Relaxed structures: SnSi4Ge5

In SnSi4Ge5, one Si atom in 12 (site 3 of 4) was replaced by B, Al or Ga. All runs used one cell of 30 atoms, in which the atoms and the lattice relaxed.

B substituting for Si (site 3 of 4) in SnSi4Ge5 (Cm), 1 in 12, relaxed in LDA (GPAW):
30
Lattice="6.5408 -5.8406 0.0164 6.5408 5.8406 0.0164 -4.7358 0 8.4082" pbc="T T T"
Ge 8.825 1.947 0.494
Ge 8.932 -2.155 0.596
Ge 2.391 0.208 0.58
Si 2.935 -1.894 1.648
Si 9.475 -0.053 1.664
B 2.943 1.947 1.658
Ge 5.282 -1.947 1.893
Ge 11.823 0 1.91
Ge 5.012 1.947 1.876
Sn 6.044 -3.894 3.4
Sn 5.946 0.048 3.395
Sn 5.946 3.845 3.395
Ge 2.087 1.947 3.58
Ge 1.959 -1.955 3.813
Ge 8.5 0.008 3.83
Si 2.419 0.047 5.028
Si 2.419 3.847 5.028
Si 2.45 -3.894 5.102
Ge 4.767 -3.894 5.656
Ge 4.702 -0.026 5.671
Ge 4.702 3.92 5.671
Si 5.327 1.947 6.849
Si 5.365 -1.957 6.909
Si -1.176 0.01 6.893
Ge 1.172 -3.894 7.127
Ge 1.213 0.004 7.1
Ge 1.213 3.89 7.1
Si 1.878 -1.957 8.341
Si -4.663 0.011 8.324
Si 1.745 1.947 8.389

Al substituting for Si (site 3 of 4) in SnSi4Ge5 (Cm), 1 in 12, relaxed in LDA (GPAW):
30
Lattice="6.5988 -5.9388 0.0194 6.5988 5.9388 0.0194 -4.7741 0 8.4966" pbc="T T T"
Ge 2.325 -0.035 0.444
Ge 8.924 -1.945 0.464
Ge 8.973 1.98 0.474
Si 2.972 -1.983 1.669
Si 9.571 0.003 1.689
Al 2.953 1.98 1.676
Ge 5.363 1.98 1.916
Ge 5.335 -1.984 1.95
Ge 11.934 0.004 1.97
Sn 6.049 0.016 3.42
Sn 6.049 3.943 3.42
Sn 6.031 -3.959 3.465
Ge 1.999 -1.962 3.869
Ge 8.598 -0.018 3.888
Ge 1.982 1.98 3.915
Si 2.442 -3.959 5.135
Si 2.447 0.009 5.175
Si 2.447 3.951 5.175
Ge 4.746 -3.959 5.726
Ge 4.78 0.011 5.694
Ge 4.78 3.948 5.694
Si 5.386 -1.967 6.907
Si -1.212 -0.013 6.888
Si 5.431 1.98 6.909
Ge 1.217 -3.959 7.203
Ge 1.175 0.002 7.212
Ge 1.175 3.957 7.212
Si 1.821 -1.962 8.423
Si 8.42 -0.017 8.442
Si 1.86 1.98 8.42

Ga substituting for Si (site 3 of 4) in SnSi4Ge5 (Cm), 1 in 12, relaxed in LDA (GPAW):
30
Lattice="6.5946 -5.9316 0.0203 6.5946 5.9316 0.0203 -4.7699 0 8.4881" pbc="T T T"
Ge 8.925 -1.957 0.472
Ge 2.33 -0.02 0.452
Ge 8.961 1.977 0.478
Si 2.971 -1.977 1.67
Si 9.565 -0.001 1.69
Ga 2.952 1.977 1.669
Ge 5.332 -1.98 1.947
Ge 5.34 1.977 1.92
Ge 11.926 0.003 1.968
Sn 6.043 0.016 3.42
Sn 6.043 3.939 3.42
Sn 6.028 -3.954 3.46
Ge 1.997 -1.961 3.866
Ge 8.592 -0.016 3.886
Ge 1.984 1.977 3.888
Si 2.443 -3.954 5.132
Si 2.448 0.012 5.162
Si 2.448 3.942 5.162
Ge 4.746 -3.954 5.721
Ge 4.776 0.009 5.694
Ge 4.776 3.945 5.694
Si 5.388 -1.967 6.905
Si -1.207 -0.01 6.885
Si 5.425 1.977 6.906
Ge 1.215 -3.954 7.197
Ge 1.18 0.003 7.202
Ge 1.18 3.951 7.202
Si 1.825 -1.963 8.415
Si 8.42 -0.014 8.435
Si 1.851 1.977 8.417
